RuAg4 (R-3m)

This crystal was modelled from RuPt4 (R-3m) by replacing Pt by Ag.

How was it computed?
Structure relaxed by r2SCAN in our DFT code. Relaxed separately: the hybrid HSE06 (our DFT code) and PBEsol (our DFT code).

Computing times, on virtual CPUs of a shared AMD EPYC server
Method | k-points | One run
r2SCAN (our DFT code) | 14×14×14 | 2.3 min on 2 CPUs
r2SCAN (VASP) | 14×14×14 | not given
PBEsol (our DFT code) | 14×14×14 | 2.3 min on 1 CPU
rMS-RPBEl (VASP) | 14×14×14 | not given
r2SCAN+rVV10 (our DFT code) | 14×14×14 | 70 s on 2 CPUs
HISS (our DFT code) | 11×11×11 | 79 s on 16 CPUs
HSE06 (our DFT code) | 11×11×11 | 59 s on 16 CPUs
PBEsol+DMFT (w2dynamics) | 14×14×14 | not given
One run is the wall time to compute the 5-atom cell from scratch, at fixed geometry with those k-points, plus any analysis of its bands, orbitals and charges, which differs between methods. DMFT's k-points and times are for primitive cells, which can have fewer atoms, and one run covers its bands and all the iterations of its loop.

r2SCAN tends to overstate a metal's moments. HSE06 tends to make a metal's bands too wide and its moments too large, so a GGA is often nearer to measurement. The density of states is a broadened average over interpolated bands, and can be 20% or more from the value at the Fermi level itself. The spins were started parallel, and another order may lie lower.

Where are the atoms?
The crystal is trigonal (R-3m). Its primitive cell in POSCAR format:
RuAg4
1.0
1.4097 2.4417 0
-1.4097 2.4417 0
0 -1.6278 11.9736
Ru Ag
1 4
Direct
0 0 0
0.2007 0.2007 0.6021
0.7993 0.7993 0.3979
0.3986 0.3986 0.1958
0.6014 0.6014 0.8042

What does the calculation predict?
Formation energy (eV/atom): r2SCAN gives 0.236, HSE06 gives 0.227, PBEsol gives 0.254
Spin moment per atom (μB): r2SCAN gives 0.28, HSE06 gives 0.29, PBEsol gives 0.14
Volume per atom (Å³): r2SCAN gives 16.49, HSE06 gives 16.75, PBEsol gives 15.86
Bulk modulus (GPa): PBEsol gives 149
Density of states at E_F (states/eV per atom): r2SCAN gives 0.50, HSE06 gives 0.35, PBEsol gives 0.69
Shear modulus (GPa): PBEsol gives 50

It has no band gap in r2SCAN. It has none in HISS or HSE06 either. The machine-learned potential MACE-MPA-0 disagrees on the bulk modulus, giving 108 GPa. Dynamical mean-field theory (PBEsol+DMFT in w2dynamics; U = 4.7 eV and J = 0.62 eV on Ru d) describes the paramagnet at 600 K. Such results depend on U and J. The paramagnet is a Fermi liquid. It has a mass enhancement of 1.5 and no large unscreened d moment.

What is known of its stability?
At 0 K, r2SCAN finds no imaginary vibration at the zone centre, though the machine-learned potential MACE-MPA-0 finds it unstable, with imaginary vibration in a supercell of 80 atoms (down to 72i cm⁻¹). In r2SCAN it is unstable against its elements.